Relaxed structures: Zr2TiN

In Zr2TiN, every Ti atom was replaced by V, Mo or Hf. Each began in the structure of Zr2TiN, and the atoms and the lattice relaxed within its symmetry.

Zr2TiN (Immm), relaxed in mBEEF (VASP):
{"group": "Immm", "cell": {"a": 3.311, "b": 4.079, "c": 9.903}, "sites": [["N", "2d", 0, 0.5, 0], ["Ti", "2a", 0, 0, 0], ["Zr", "4i", 0, 0, 0.347]]}

Zr2VN (Immm), relaxed in PBEsol (our DFT code):
{"group": "Immm", "cell": {"a": 3.267, "b": 3.825, "c": 10.051}, "sites": [["N", "2d", 0, 0.5, 0], ["V", "2a", 0, 0, 0], ["Zr", "4i", 0, 0, 0.3477]]}

Zr2VN (Immm), relaxed in mBEEF (VASP):
{"group": "Immm", "cell": {"a": 3.293, "b": 3.839, "c": 10.16}, "sites": [["N", "2d", 0, 0.5, 0], ["V", "2a", 0, 0, 0], ["Zr", "4i", 0, 0, 0.3486]]}

Zr2MoN (Immm), relaxed in mBEEF (VASP):
{"group": "Immm", "cell": {"a": 3.329, "b": 3.963, "c": 10.035}, "sites": [["Mo", "2a", 0, 0, 0], ["N", "2d", 0, 0.5, 0], ["Zr", "4i", 0, 0, 0.3459]]}

Zr2HfN (Immm), relaxed in mBEEF (VASP):
{"group": "Immm", "cell": {"a": 3.329, "b": 4.358, "c": 9.803}, "sites": [["Hf", "2a", 0, 0, 0], ["N", "2d", 0, 0.5, 0], ["Zr", "4i", 0, 0, 0.345]]}

Zr2HfN (Immm), held on the lattice of Zr2TiN, relaxed in r2SCAN (our DFT code):
{"group": "Immm", "cell": {"a": 3.326, "b": 4.082, "c": 9.971}, "sites": [["Hf", "2a", 0, 0, 0], ["N", "2d", 0, 0.5, 0], ["Zr", "4i", 0, 0, 0.3439]]}

Zr2HfN (Immm), held on the lattice of Zr2TiN, relaxed in PBEsol (our DFT code):
{"group": "Immm", "cell": {"a": 3.283, "b": 4.063, "c": 9.871}, "sites": [["Hf", "2a", 0, 0, 0], ["N", "2d", 0, 0.5, 0], ["Zr", "4i", 0, 0, 0.3437]]}

Zr2HfN (Immm), held on the lattice of Zr2TiN, relaxed in mBEEF (VASP):
{"group": "Immm", "cell": {"a": 3.311, "b": 4.079, "c": 9.903}, "sites": [["Hf", "2a", 0, 0, 0], ["N", "2d", 0, 0.5, 0], ["Zr", "4i", 0, 0, 0.3443]]}
